Relaxed structures: Ag4Al3

Biaxial strain was applied to Ag4Al3 in the (001) plane. Positive strain is tensile. Indices refer to the conventional cell of the ordered crystal (Immm). The atoms and the rest of the lattice relaxed, so that the only stress is the imposed one.

Ag4Al3 (Immm), relaxed in BEEF-vdW (VASP):
{"group": "Immm", "cell": {"a": 3.032, "b": 3.989, "c": 19.978}, "sites": [["Ag", "4i", 0, 0, 0.1489], ["Ag", "4i", 0, 0, 0.4287], ["Al", "2a", 0, 0, 0], ["Al", "4i", 0, 0, 0.2865]]}

Ag4Al3 (Immm), relaxed in HSE06 (our DFT code):
{"group": "Immm", "cell": {"a": 3.045, "b": 3.862, "c": 19.798}, "sites": [["Ag", "4i", 0, 0, 0.1493], ["Ag", "4i", 0, 0, 0.4288], ["Al", "2a", 0, 0, 0], ["Al", "4i", 0, 0, 0.2875]]}

Ag4Al3 (Immm), relaxed in HISS (our DFT code):
{"group": "Immm", "cell": {"a": 3.031, "b": 3.856, "c": 19.83}, "sites": [["Ag", "4i", 0, 0, 0.149], ["Ag", "4i", 0, 0, 0.4289], ["Al", "2a", 0, 0, 0], ["Al", "4i", 0, 0, 0.2872]]}

Ag4Al3 (Immm), -2% biaxial strain in the (001) plane, relaxed in r2SCAN (our DFT code):
{"group": "Immm", "cell": {"a": 2.916, "b": 3.842, "c": 19.995}, "sites": [["Ag", "4i", 0, 0, 0.1491], ["Ag", "4i", 0, 0, 0.4296], ["Al", "2a", 0, 0, 0], ["Al", "4i", 0, 0, 0.2869]]}

Ag4Al3 (Immm), -2% biaxial strain in the (001) plane, relaxed in PBEsol (our DFT code):
{"group": "Immm", "cell": {"a": 2.938, "b": 3.771, "c": 19.889}, "sites": [["Ag", "4i", 0, 0, 0.1494], ["Ag", "4i", 0, 0, 0.4296], ["Al", "2a", 0, 0, 0], ["Al", "4i", 0, 0, 0.288]]}

Ag4Al3 (Immm), -2% biaxial strain in the (001) plane, relaxed in BEEF-vdW (VASP):
{"group": "Immm", "cell": {"a": 2.972, "b": 3.909, "c": 20.376}, "sites": [["Ag", "4i", 0, 0, 0.1493], ["Ag", "4i", 0, 0, 0.4295], ["Al", "2a", 0, 0, 0], ["Al", "4i", 0, 0, 0.286]]}

Ag4Al3 (Immm), -2% biaxial strain in the (001) plane, relaxed in HSE06 (our DFT code):
{"group": "Immm", "cell": {"a": 2.984, "b": 3.784, "c": 20.162}, "sites": [["Ag", "4i", 0, 0, 0.1497], ["Ag", "4i", 0, 0, 0.4296], ["Al", "2a", 0, 0, 0], ["Al", "4i", 0, 0, 0.2873]]}

Ag4Al3 (Immm), -2% biaxial strain in the (001) plane, relaxed in HISS (our DFT code):
{"group": "Immm", "cell": {"a": 2.97, "b": 3.778, "c": 20.195}, "sites": [["Ag", "4i", 0, 0, 0.1494], ["Ag", "4i", 0, 0, 0.4296], ["Al", "2a", 0, 0, 0], ["Al", "4i", 0, 0, 0.2869]]}

Ag4Al3 (Immm), -1% biaxial strain in the (001) plane, relaxed in r2SCAN (our DFT code):
{"group": "Immm", "cell": {"a": 2.945, "b": 3.881, "c": 19.803}, "sites": [["Ag", "4i", 0, 0, 0.149], ["Ag", "4i", 0, 0, 0.4293], ["Al", "2a", 0, 0, 0], ["Al", "4i", 0, 0, 0.2871]]}

Ag4Al3 (Immm), -1% biaxial strain in the (001) plane, relaxed in PBEsol (our DFT code):
{"group": "Immm", "cell": {"a": 2.968, "b": 3.81, "c": 19.692}, "sites": [["Ag", "4i", 0, 0, 0.1492], ["Ag", "4i", 0, 0, 0.4293], ["Al", "2a", 0, 0, 0], ["Al", "4i", 0, 0, 0.2882]]}

Ag4Al3 (Immm), -1% biaxial strain in the (001) plane, relaxed in BEEF-vdW (VASP):
{"group": "Immm", "cell": {"a": 3.002, "b": 3.948, "c": 20.173}, "sites": [["Ag", "4i", 0, 0, 0.1491], ["Ag", "4i", 0, 0, 0.4291], ["Al", "2a", 0, 0, 0], ["Al", "4i", 0, 0, 0.2862]]}

Ag4Al3 (Immm), -1% biaxial strain in the (001) plane, relaxed in HSE06 (our DFT code):
{"group": "Immm", "cell": {"a": 3.014, "b": 3.823, "c": 19.972}, "sites": [["Ag", "4i", 0, 0, 0.1495], ["Ag", "4i", 0, 0, 0.4293], ["Al", "2a", 0, 0, 0], ["Al", "4i", 0, 0, 0.2874]]}

Ag4Al3 (Immm), -1% biaxial strain in the (001) plane, relaxed in HISS (our DFT code):
{"group": "Immm", "cell": {"a": 3.0, "b": 3.817, "c": 20.001}, "sites": [["Ag", "4i", 0, 0, 0.1492], ["Ag", "4i", 0, 0, 0.4293], ["Al", "2a", 0, 0, 0], ["Al", "4i", 0, 0, 0.2871]]}

Ag4Al3 (Immm), +1% biaxial strain in the (001) plane, relaxed in r2SCAN (our DFT code):
{"group": "Immm", "cell": {"a": 3.005, "b": 3.96, "c": 19.466}, "sites": [["Ag", "4i", 0, 0, 0.1485], ["Ag", "4i", 0, 0, 0.4286], ["Al", "2a", 0, 0, 0], ["Al", "4i", 0, 0, 0.2874]]}

Ag4Al3 (Immm), +1% biaxial strain in the (001) plane, relaxed in PBEsol (our DFT code):
{"group": "Immm", "cell": {"a": 3.027, "b": 3.887, "c": 19.338}, "sites": [["Ag", "4i", 0, 0, 0.1488], ["Ag", "4i", 0, 0, 0.4285], ["Al", "2a", 0, 0, 0], ["Al", "4i", 0, 0, 0.2886]]}

Ag4Al3 (Immm), +1% biaxial strain in the (001) plane, relaxed in BEEF-vdW (VASP):
{"group": "Immm", "cell": {"a": 3.063, "b": 4.028, "c": 19.828}, "sites": [["Ag", "4i", 0, 0, 0.1486], ["Ag", "4i", 0, 0, 0.4284], ["Al", "2a", 0, 0, 0], ["Al", "4i", 0, 0, 0.2867]]}

Ag4Al3 (Immm), +1% biaxial strain in the (001) plane, relaxed in HSE06 (our DFT code):
{"group": "Immm", "cell": {"a": 3.075, "b": 3.9, "c": 19.631}, "sites": [["Ag", "4i", 0, 0, 0.149], ["Ag", "4i", 0, 0, 0.4284], ["Al", "2a", 0, 0, 0], ["Al", "4i", 0, 0, 0.2876]]}

Ag4Al3 (Immm), +1% biaxial strain in the (001) plane, relaxed in HISS (our DFT code):
{"group": "Immm", "cell": {"a": 3.061, "b": 3.894, "c": 19.669}, "sites": [["Ag", "4i", 0, 0, 0.1487], ["Ag", "4i", 0, 0, 0.4285], ["Al", "2a", 0, 0, 0], ["Al", "4i", 0, 0, 0.2872]]}

Ag4Al3 (Immm), +2% biaxial strain in the (001) plane, relaxed in r2SCAN (our DFT code):
{"group": "Immm", "cell": {"a": 3.035, "b": 3.999, "c": 19.335}, "sites": [["Ag", "4i", 0, 0, 0.1482], ["Ag", "4i", 0, 0, 0.4283], ["Al", "2a", 0, 0, 0], ["Al", "4i", 0, 0, 0.2875]]}

Ag4Al3 (Immm), +2% biaxial strain in the (001) plane, relaxed in PBEsol (our DFT code):
{"group": "Immm", "cell": {"a": 3.057, "b": 3.925, "c": 19.195}, "sites": [["Ag", "4i", 0, 0, 0.1485], ["Ag", "4i", 0, 0, 0.4282], ["Al", "2a", 0, 0, 0], ["Al", "4i", 0, 0, 0.2886]]}

Ag4Al3 (Immm), +2% biaxial strain in the (001) plane, relaxed in BEEF-vdW (VASP):
{"group": "Immm", "cell": {"a": 3.093, "b": 4.068, "c": 19.693}, "sites": [["Ag", "4i", 0, 0, 0.1483], ["Ag", "4i", 0, 0, 0.4281], ["Al", "2a", 0, 0, 0], ["Al", "4i", 0, 0, 0.2868]]}

Ag4Al3 (Immm), +2% biaxial strain in the (001) plane, relaxed in HSE06 (our DFT code):
{"group": "Immm", "cell": {"a": 3.106, "b": 3.939, "c": 19.492}, "sites": [["Ag", "4i", 0, 0, 0.1487], ["Ag", "4i", 0, 0, 0.4281], ["Al", "2a", 0, 0, 0], ["Al", "4i", 0, 0, 0.2876]]}

Ag4Al3 (Immm), +2% biaxial strain in the (001) plane, relaxed in HISS (our DFT code):
{"group": "Immm", "cell": {"a": 3.091, "b": 3.932, "c": 19.532}, "sites": [["Ag", "4i", 0, 0, 0.1484], ["Ag", "4i", 0, 0, 0.4281], ["Al", "2a", 0, 0, 0], ["Al", "4i", 0, 0, 0.2872]]}

Ag4Al3 (Immm), +2% biaxial strain in the (001) plane, other dimensions held, relaxed in r2SCAN (our DFT code):
{"group": "Immm", "cell": {"a": 3.035, "b": 3.999, "c": 19.621}, "sites": [["Ag", "4i", 0, 0, 0.1485], ["Ag", "4i", 0, 0, 0.4285], ["Al", "2a", 0, 0, 0], ["Al", "4i", 0, 0, 0.2874]]}

Ag4Al3 (Immm), +2% biaxial strain in the (001) plane, other dimensions held, relaxed in PBEsol (our DFT code):
{"group": "Immm", "cell": {"a": 3.057, "b": 3.925, "c": 19.501}, "sites": [["Ag", "4i", 0, 0, 0.1489], ["Ag", "4i", 0, 0, 0.4285], ["Al", "2a", 0, 0, 0], ["Al", "4i", 0, 0, 0.2887]]}

Ag4Al3 (Immm), +2% biaxial strain in the (001) plane, other dimensions held, relaxed in BEEF-vdW (VASP):
{"group": "Immm", "cell": {"a": 3.093, "b": 4.068, "c": 19.976}, "sites": [["Ag", "4i", 0, 0, 0.1486], ["Ag", "4i", 0, 0, 0.4283], ["Al", "2a", 0, 0, 0], ["Al", "4i", 0, 0, 0.2867]]}

Ag4Al3 (Immm), +2% biaxial strain in the (001) plane, other dimensions held, relaxed in HSE06 (our DFT code):
{"group": "Immm", "cell": {"a": 3.106, "b": 3.939, "c": 19.799}, "sites": [["Ag", "4i", 0, 0, 0.1491], ["Ag", "4i", 0, 0, 0.4283], ["Al", "2a", 0, 0, 0], ["Al", "4i", 0, 0, 0.2875]]}

Ag4Al3 (Immm), +2% biaxial strain in the (001) plane, other dimensions held, relaxed in HISS (our DFT code):
{"group": "Immm", "cell": {"a": 3.091, "b": 3.932, "c": 19.831}, "sites": [["Ag", "4i", 0, 0, 0.1487], ["Ag", "4i", 0, 0, 0.4283], ["Al", "2a", 0, 0, 0], ["Al", "4i", 0, 0, 0.2871]]}
